Relaxed structures: BaVS3

Films of BaVS3 with (110) faces were cut to different thicknesses. Each has the bulk's composition, and bare surfaces. The in-plane lattice was held at the bulk's, and all atoms relaxed.

BaVS3 (Cmc21), spin-polarized, relaxed in r2SCAN (doubtful):
{"group": "Cmc2_1", "cell": {"a": 6.789, "b": 11.904, "c": 5.776}, "sites": [["Ba", "4a", 0, 0.1649, 0.5083], ["S", "4a", 0, 0.3042, 0.0209], ["S", "8b", 0.2333, 0.4353, 0.5069], ["V", "4a", 0, 0.4594, 0.209]]}

The (110) surface of BaVS3 (Cmc21), 5.7 Å film, spin-polarized, relaxed in PBEsol:
10
Lattice="6.5959 0 0 0 5.5017 0 0 0 16.8665" pbc="T T F"
S 4.942 0.067 6.575
Ba 1.584 -0.001 6.85
S 3.254 2.715 7.351
S 6.564 2.771 7.444
V 4.72 4.086 8.283
V 5.124 1.336 8.584
S 3.28 0.021 9.423
S 6.59 5.466 9.515
Ba 1.664 2.75 10.016
S 4.901 2.817 10.291

The (110) surface of BaVS3 (Cmc21), 5.7 Å film, spin-polarized, relaxed in r2SCAN (doubtful):
10
Lattice="6.8484 0 0 0 5.7776 0 0 0 16.8665" pbc="T T F"
S 5.339 0.01 6.743
Ba 1.712 0.182 6.87
S 3.04 3.079 7.052
S 6.59 2.833 7.481
V 4.693 4.018 8.095
V 5.527 1.13 8.772
S 3.631 5.722 9.386
S 0.332 0.19 9.814
Ba 1.659 3.071 9.997
S 4.881 2.899 10.124

The (110) surface of BaVS3 (Cmc21), 11.5 Å film, spin-polarized, relaxed in PBEsol:
20
Lattice="6.5959 0 0 0 5.5017 0 0 0 22.6068" pbc="T T F"
S 4.927 0.086 6.506
Ba 1.565 0 6.895
S 3.308 2.695 7.322
S 0.04 2.779 7.532
V 4.782 4.097 8.153
V 5.032 1.392 8.576
S 6.548 5.447 9.444
S 3.316 5.465 9.382
S 4.865 2.813 10.303
Ba 1.611 2.756 10.381
Ba 4.884 0.005 12.226
S 1.63 0.062 12.304
S 3.179 2.714 13.224
S 6.543 2.696 13.162
V 1.463 4.143 14.031
V 1.713 1.346 14.454
S 6.455 0.029 15.075
S 3.188 5.446 15.285
Ba 4.931 2.751 15.712
S 1.568 2.837 16.101

The (110) surface of BaVS3 (Cmc21), 11.5 Å film, spin-polarized, relaxed in r2SCAN (doubtful):
20
Lattice="6.8484 0 0 0 5.7776 0 0 0 22.6068" pbc="T T F"
S 5.26 0.018 6.591
Ba 1.655 0.136 6.807
S 3.013 3.045 7.041
S 6.558 2.875 7.359
V 4.658 4.04 8
V 5.481 1.183 8.579
S 3.607 5.763 9.291
S 0.228 0.16 9.633
S 4.869 2.914 10.037
Ba 1.655 3 10.313
Ba 5.089 0.111 12.293
S 1.875 0.025 12.57
S 6.516 3.049 12.974
S 3.137 2.875 13.316
V 1.263 4.072 14.028
V 2.085 1.151 14.607
S 0.186 5.764 15.248
S 3.731 0.156 15.566
Ba 5.089 3.025 15.8
S 1.483 2.907 16.016

The (110) surface of BaVS3 (Cmc21), 17.2 Å film, spin-polarized, relaxed in PBEsol:
30
Lattice="6.5959 0 0 0 5.5017 0 0 0 28.347" pbc="T T F"
S 4.925 0.079 6.51
Ba 1.556 5.5 6.882
S 3.29 2.695 7.318
S 0.032 2.78 7.526
V 4.753 4.088 8.166
V 5.055 1.379 8.564
S 6.55 5.448 9.441
S 3.31 5.479 9.379
S 4.869 2.813 10.294
Ba 1.617 2.759 10.385
Ba 4.86 0.005 12.247
S 1.589 0.047 12.29
S 6.498 2.689 13.183
S 3.226 2.805 13.248
V 1.346 4.105 14.068
V 1.801 1.354 14.279
S 6.516 0.054 15.099
S 3.245 5.44 15.164
S 1.558 2.798 16.057
Ba 4.882 2.756 16.1
Ba 1.53 0.008 17.963
S 4.874 0.062 18.053
S 3.193 2.697 18.906
S 6.432 2.728 18.968
V 4.688 4.13 19.783
V 4.99 1.337 20.181
S 3.115 0.029 20.821
S 6.453 5.446 21.029
Ba 1.591 2.749 21.465
S 4.817 2.83 21.837

The (110) surface of BaVS3 (Cmc21), 23.0 Å film, spin-polarized, relaxed in PBEsol:
40
Lattice="6.5959 0 0 0 5.5017 0 0 0 34.0873" pbc="T T F"
S 4.916 0.061 6.524
Ba 1.555 5.498 6.874
S 3.223 2.7 7.381
S 6.573 2.775 7.467
V 4.707 4.085 8.214
V 5.088 1.368 8.529
S 3.286 0.016 9.379
S 6.542 5.44 9.444
S 4.896 2.807 10.289
Ba 1.62 2.757 10.376
Ba 4.847 0.006 12.24
S 1.575 0.051 12.289
S 6.485 2.687 13.193
S 3.211 2.802 13.24
V 1.344 4.102 14.045
V 1.794 1.35 14.303
S 6.521 0.052 15.104
S 3.245 5.437 15.154
S 1.569 2.805 16.06
Ba 4.887 2.76 16.106
Ba 1.508 0.009 17.982
S 4.825 0.054 18.027
S 3.149 2.687 18.933
S 6.47 2.803 18.984
V 4.601 4.101 19.784
V 5.051 1.351 20.042
S 3.183 0.051 20.847
S 6.505 5.438 20.894
Ba 1.548 2.757 21.848
S 4.819 2.802 21.798
Ba 4.774 0.006 23.711
S 1.498 0.056 23.799
S 6.448 2.689 24.643
S 3.108 2.767 24.708
V 1.307 4.119 25.558
V 1.687 1.334 25.874
S 6.417 0.024 26.62
S 3.171 5.451 26.707
Ba 4.84 2.747 27.213
S 1.478 2.812 27.563
